Relaxed structures: LiPt7

In LiPt7, every Pt atom was replaced by Pd or Ag. Each began in the structure of LiPt7, and the atoms and the lattice relaxed within its symmetry.

LiPt7 (Fm-3m), relaxed in AM05 (SIESTA):
{"group": "Fm-3m", "cell": {"a": 7.73}, "sites": [["Li", "4b", 0, 0, 0.5], ["Pt", "4a", 0, 0, 0], ["Pt", "24d", 0, 0.25, 0.25]]}

LiPd7 (Fm-3m), relaxed in PBE (GPAW):
{"group": "Fm-3m", "cell": {"a": 7.827}, "sites": [["Li", "4b", 0, 0, 0.5], ["Pd", "4a", 0, 0, 0], ["Pd", "24d", 0, 0.25, 0.25]]}

LiAg7 (Fm-3m), relaxed in PBE (GPAW):
{"group": "Fm-3m", "cell": {"a": 8.241}, "sites": [["Ag", "4a", 0, 0, 0], ["Ag", "24d", 0, 0.25, 0.25], ["Li", "4b", 0, 0, 0.5]]}

LiAg7 (Fm-3m), relaxed in AM05 (SIESTA):
{"group": "Fm-3m", "cell": {"a": 8.091}, "sites": [["Ag", "4a", 0, 0, 0], ["Ag", "24d", 0, 0.25, 0.25], ["Li", "4b", 0, 0, 0.5]]}

LiAg7 (Fm-3m), held on the lattice of LiPt7, relaxed in PBEsol (our DFT code):
{"group": "Fm-3m", "cell": {"a": 7.752}, "sites": [["Ag", "4a", 0, 0, 0], ["Ag", "24d", 0, 0.25, 0.25], ["Li", "4b", 0, 0, 0.5]]}

LiAg7 (Fm-3m), held on the lattice of LiPt7, relaxed in PBE (GPAW):
{"group": "Fm-3m", "cell": {"a": 7.855}, "sites": [["Ag", "4a", 0, 0, 0], ["Ag", "24d", 0, 0.25, 0.25], ["Li", "4b", 0, 0, 0.5]]}
